Relaxed structures: InP

Films of InP with (110) faces were cut to different thicknesses. Each has the bulk's composition, and bare surfaces. The in-plane lattice was held at the bulk's, and all atoms relaxed.

The (110) surface of InP (F-43m), 22.9 Å film, relaxed in PBEsol (GPAW):
22
Lattice="4.1504 0 0 0 5.8695 0 0 0 33.7854" pbc="T T F"
P 0 1.346 6.27
In 2.075 2.573 6.959
In 0 0.068 8.486
P 2.075 4.468 8.607
P 0 1.503 10.626
In 2.075 2.983 10.694
In 0 0.059 12.719
P 2.075 4.459 12.752
P 0 1.515 14.809
In 2.075 2.984 14.822
In 0 0.053 16.893
P 2.075 4.455 16.893
P 0 1.515 18.976
In 2.075 2.984 18.964
P 2.075 4.459 21.033
In 0 0.059 21.067
In 2.075 2.983 23.092
P 0 1.503 23.16
P 2.075 4.468 25.178
In 0 0.068 25.299
In 2.075 2.573 26.827
P 0 1.346 27.515
